Relaxed structures: C2HgN2S2

In C2HgN2S2, every Hg atom was replaced by Mg, Cu, Zn or Cd. Each began in the structure of C2HgN2S2, and the atoms and the lattice relaxed within its symmetry.

C2HgN2S2 (P21/c), relaxed in r2SCAN+D3(BJ):
{"group": "P2_1/c", "cell": {"a": 5.982, "b": 4.07, "c": 11.014, "beta": 90.65}, "sites": [["C", "4e", 0.4365, 0.7218, 0.126], ["Hg", "2a", 0, 0, 0], ["N", "4e", 0.372, 0.2427, 0.886], ["S", "4e", 0.1672, 0.6574, 0.1523]]}

C2HgN2S2 (P21/c), relaxed in HSE06+D3(BJ):
{"group": "P2_1/c", "cell": {"a": 5.978, "b": 4.089, "c": 10.995, "beta": 90.82}, "sites": [["C", "4e", 0.435, 0.7226, 0.1262], ["Hg", "2a", 0, 0, 0], ["N", "4e", 0.3747, 0.2411, 0.8857], ["S", "4e", 0.1648, 0.6587, 0.1518]]}

C2MgN2S2 (P21/c), unstable to distortion according to a learned potential, relaxed in rVV10:
{"group": "P2_1/c", "cell": {"a": 5.434, "b": 3.788, "c": 12.145, "beta": 93.37}, "sites": [["C", "4e", 0.4787, 0.2469, 0.3881], ["Mg", "2a", 0, 0, 0], ["N", "4e", 0.3221, 0.6506, 0.5852], ["S", "4e", 0.1944, 0.1261, 0.3508]]}

C2MgN2S2 (P21/c), unstable to distortion according to a learned potential, relaxed in HSE06+D3(BJ):
{"group": "P2_1/c", "cell": {"a": 5.347, "b": 3.699, "c": 12.153, "beta": 92.56}, "sites": [["C", "4e", 0.4782, 0.2397, 0.3893], ["Mg", "2a", 0, 0, 0], ["N", "4e", 0.3242, 0.6496, 0.5856], ["S", "4e", 0.1931, 0.1092, 0.3541]]}

C2CuN2S2 (P21/c), spin-polarized, unstable to distortion according to a learned potential, relaxed in r2SCAN+D3(BJ):
{"group": "P2_1/c", "cell": {"a": 5.361, "b": 3.822, "c": 11.921, "beta": 92.72}, "sites": [["C", "4e", 0.4984, 0.69, 0.6109], ["Cu", "2a", 0, 0, 0], ["N", "4e", 0.2943, 0.6238, 0.5793], ["S", "4e", 0.2135, 0.2299, 0.3483]]}

C2CuN2S2 (P21/c), spin-polarized, unstable to distortion according to a learned potential, relaxed in rVV10:
{"group": "P2_1/c", "cell": {"a": 5.434, "b": 3.829, "c": 11.931, "beta": 95.23}, "sites": [["C", "4e", 0.4957, 0.1895, 0.8863], ["Cu", "2a", 0, 0, 0], ["N", "4e", 0.2989, 0.6184, 0.5815], ["S", "4e", 0.2066, 0.2235, 0.3441]]}

C2CuN2S2 (P21/c), spin-polarized, unstable to distortion according to a learned potential, relaxed in HSE06+D3(BJ):
{"group": "P2_1/c", "cell": {"a": 5.355, "b": 3.851, "c": 11.847, "beta": 92.32}, "sites": [["C", "4e", 0.4991, 0.192, 0.8895], ["Cu", "2a", 0, 0, 0], ["N", "4e", 0.2977, 0.6317, 0.5789], ["S", "4e", 0.21, 0.2331, 0.348]]}

C2ZnN2S2 (P21/c), unstable to distortion according to a learned potential, relaxed in rVV10:
{"group": "P2_1/c", "cell": {"a": 5.392, "b": 3.796, "c": 12.233, "beta": 95.58}, "sites": [["C", "4e", 0.4844, 0.2132, 0.8872], ["N", "4e", 0.3149, 0.5969, 0.5884], ["S", "4e", 0.1995, 0.1509, 0.3515], ["Zn", "2a", 0, 0, 0]]}

C2ZnN2S2 (P21/c), unstable to distortion according to a learned potential, relaxed in HSE06+D3(BJ):
{"group": "P2_1/c", "cell": {"a": 5.374, "b": 3.773, "c": 12.08, "beta": 94.0}, "sites": [["C", "4e", 0.4843, 0.2179, 0.8891], ["N", "4e", 0.3152, 0.6168, 0.5864], ["S", "4e", 0.1982, 0.1607, 0.3541], ["Zn", "2a", 0, 0, 0]]}

C2CdN2S2 (P21/c), unstable to distortion according to a learned potential, relaxed in r2SCAN+D3(BJ):
{"group": "P2_1/c", "cell": {"a": 5.58, "b": 3.774, "c": 12.101, "beta": 93.06}, "sites": [["C", "4e", 0.4575, 0.224, 0.3849], ["Cd", "2a", 0, 0, 0], ["N", "4e", 0.35, 0.6647, 0.5954], ["S", "4e", 0.1815, 0.0935, 0.3531]]}

C2CdN2S2 (P21/c), unstable to distortion according to a learned potential, relaxed in rVV10:
{"group": "P2_1/c", "cell": {"a": 5.699, "b": 3.832, "c": 11.893, "beta": 93.56}, "sites": [["C", "4e", 0.4528, 0.2257, 0.3818], ["Cd", "2a", 0, 0, 0], ["N", "4e", 0.3547, 0.6701, 0.5993], ["S", "4e", 0.1771, 0.1021, 0.3502]]}

C2CdN2S2 (P21/c), unstable to distortion according to a learned potential, relaxed in HSE06+D3(BJ):
{"group": "P2_1/c", "cell": {"a": 5.605, "b": 3.783, "c": 11.933, "beta": 93.19}, "sites": [["C", "4e", 0.4558, 0.2245, 0.3841], ["Cd", "2a", 0, 0, 0], ["N", "4e", 0.352, 0.6717, 0.596], ["S", "4e", 0.1786, 0.1006, 0.3522]]}

C2MgN2S2 (P21/c), held on the lattice of C2HgN2S2, relaxed in r2SCAN+D3(BJ):
{"group": "P2_1/c", "cell": {"a": 5.981, "b": 4.069, "c": 11.015, "beta": 90.64}, "sites": [["C", "4e", 0.4807, 0.2191, 0.8912], ["Mg", "2a", 0, 0, 0], ["N", "4e", 0.2938, 0.1768, 0.918], ["S", "4e", 0.2615, 0.7183, 0.1533]]}

C2MgN2S2 (P21/c), held on the lattice of C2HgN2S2, relaxed in rVV10:
{"group": "P2_1/c", "cell": {"a": 6.047, "b": 4.106, "c": 10.936, "beta": 90.37}, "sites": [["C", "4e", 0.4829, 0.2205, 0.8907], ["Mg", "2a", 0, 0, 0], ["N", "4e", 0.296, 0.1782, 0.9173], ["S", "4e", 0.2586, 0.7163, 0.1542]]}

C2MgN2S2 (P21/c), held on the lattice of C2HgN2S2, relaxed in HSE06+D3(BJ):
{"group": "P2_1/c", "cell": {"a": 5.977, "b": 4.086, "c": 11.003, "beta": 90.85}, "sites": [["C", "4e", 0.4809, 0.2175, 0.8916], ["Mg", "2a", 0, 0, 0], ["N", "4e", 0.295, 0.1745, 0.9176], ["S", "4e", 0.2601, 0.7182, 0.152]]}
